Monoclinic Au4Cu2Li3 from first principles

This crystal was derived from Au4Cu2Zn3 (C2/m) by replacing Zn by Li.

We optimised the atoms and lattice with plane-wave r2SCAN, keeping the symmetry. For comparison we relaxed it with PBEsol and the machine-learned potential PET-OMAD-S.

Computing times, on virtual CPUs of a shared AMD EPYC server
Method | k-points | One run
r2SCAN | 9×9×6 | 2.2 min on 1 CPU
PBEsol | 9×9×6 | 79 s on 1 CPU
r2SCAN+SOC | 9×9×6 | 1.8 min on 4 CPUs
HSE06 | 9×9×6 | 55 s on 12 CPUs
PET-OMAD-S | n/a | under 1 s on 1 CPU
One run is the wall time to compute the 9-atom cell from scratch, at fixed geometry with those k-points, plus any analysis of its bands, orbitals and charges, which differs between methods.

The density of states is a broadened average over interpolated bands, and can be 20% or more from the value at the Fermi level itself.

The crystal is monoclinic (C2/m). Its primitive cell in POSCAR format:
Au4Cu2Li3
1.0
5.8498 -1.9815 -0.0002
5.8498 1.9815 -0.0002
-1.9111 0 5.7196
Cu Li Au
2 3 4
Direct
0.3295 0.3295 0.9909
0.6705 0.6705 0.0091
0 0 0
0.1161 0.1161 0.6624
0.8839 0.8839 0.3376
0.2258 0.2258 0.3123
0.7742 0.7742 0.6877
0.4549 0.4549 0.689
0.5451 0.5451 0.311

At 0 K, PBEsol finds no imaginary vibration at the zone centre.

Formation energy (eV/atom): r2SCAN gives −0.332, PBEsol gives −0.314, PET-OMAD-S gives −0.306
Volume per atom (Å³): r2SCAN gives 14.73, PBEsol gives 14.38, PET-OMAD-S gives 14.37
Bulk modulus (GPa): r2SCAN gives 93, PBEsol gives 101, PET-OMAD-S gives 98
Density of states within 0.4 eV of E_F (states/eV per atom): r2SCAN gives 0.24, PBEsol gives 0.26
Shear modulus (GPa): r2SCAN gives 31, PBEsol gives 35, PET-OMAD-S gives 34
Debye temperature from elasticity (K): r2SCAN gives 223, PBEsol gives 235, PET-OMAD-S gives 231

It has no band gap in r2SCAN. It has none in HSE06 either.